Relaxed structures: Mo2Se3Te

In Mo2Se3Te, every Mo atom was replaced by Ti, Sn, W or Re. Each began in the structure of Mo2Se3Te, and the atoms and the lattice relaxed within its symmetry.

Ti2Se3Te (P3m1), relaxed in r2SCAN+rVV10 (VASP):
{"group": "P3m1", "cell": {"a": 3.55, "c": 13.157}, "sites": [["Se", "1a", 0, 0, 0.3796], ["Se", "1c", "2/3", "1/3", 0.6235], ["Se", "1c", "2/3", "1/3", 0.8648], ["Te", "1a", 0, 0, 0.1215], ["Ti", "1a", 0, 0, 0.7442], ["Ti", "1c", "2/3", "1/3", 0.2663]]}

Sn2Se3Te (P3m1), unstable to distortion according to a learned potential, relaxed in r2SCAN+rVV10 (VASP):
{"group": "P3m1", "cell": {"a": 3.892, "c": 12.383}, "sites": [["Se", "1a", 0, 0, 0.3839], ["Se", "1c", "2/3", "1/3", 0.6203], ["Se", "1c", "2/3", "1/3", 0.915], ["Sn", "1a", 0, 0, 0.7488], ["Sn", "1c", "2/3", "1/3", 0.2564], ["Te", "1a", 0, 0, 0.0755]]}

Sn2Se3Te (P3m1), unstable to distortion according to a learned potential, relaxed in rev-vdW-DF2 (VASP):
{"group": "P3m1", "cell": {"a": 3.914, "c": 12.407}, "sites": [["Se", "1a", 0, 0, 0.3894], ["Se", "1c", "2/3", "1/3", 0.6149], ["Se", "1c", "2/3", "1/3", 0.9164], ["Sn", "1a", 0, 0, 0.7447], ["Sn", "1c", "2/3", "1/3", 0.2609], ["Te", "1a", 0, 0, 0.0737]]}

W2Se3Te (P3m1), relaxed in r2SCAN+rVV10 (VASP):
{"group": "P3m1", "cell": {"a": 3.362, "c": 13.438}, "sites": [["Se", "1a", 0, 0, 0.3827], ["Se", "1c", "2/3", "1/3", 0.6225], ["Se", "1c", "2/3", "1/3", 0.8678], ["Te", "1a", 0, 0, 0.1207], ["W", "1a", 0, 0, 0.7453], ["W", "1c", "2/3", "1/3", 0.261]]}

Re2Se3Te (P3m1), unstable to distortion according to a learned potential, relaxed in r2SCAN+rVV10 (VASP):
{"group": "P3m1", "cell": {"a": 3.437, "c": 12.882}, "sites": [["Re", "1a", 0, 0, 0.746], ["Re", "1c", "2/3", "1/3", 0.262], ["Se", "1a", 0, 0, 0.3805], ["Se", "1c", "2/3", "1/3", 0.6262], ["Se", "1c", "2/3", "1/3", 0.8663], ["Te", "1a", 0, 0, 0.1189]]}

Ti2Se3Te (P3m1), held on the lattice of Mo2Se3Te, relaxed in r2SCAN+rVV10 (VASP):
{"group": "P3m1", "cell": {"a": 3.366, "c": 13.37}, "sites": [["Se", "1a", 0, 0, 0.3842], ["Se", "1c", "2/3", "1/3", 0.6212], ["Se", "1c", "2/3", "1/3", 0.8652], ["Te", "1a", 0, 0, 0.1186], ["Ti", "1a", 0, 0, 0.743], ["Ti", "1c", "2/3", "1/3", 0.2677]]}
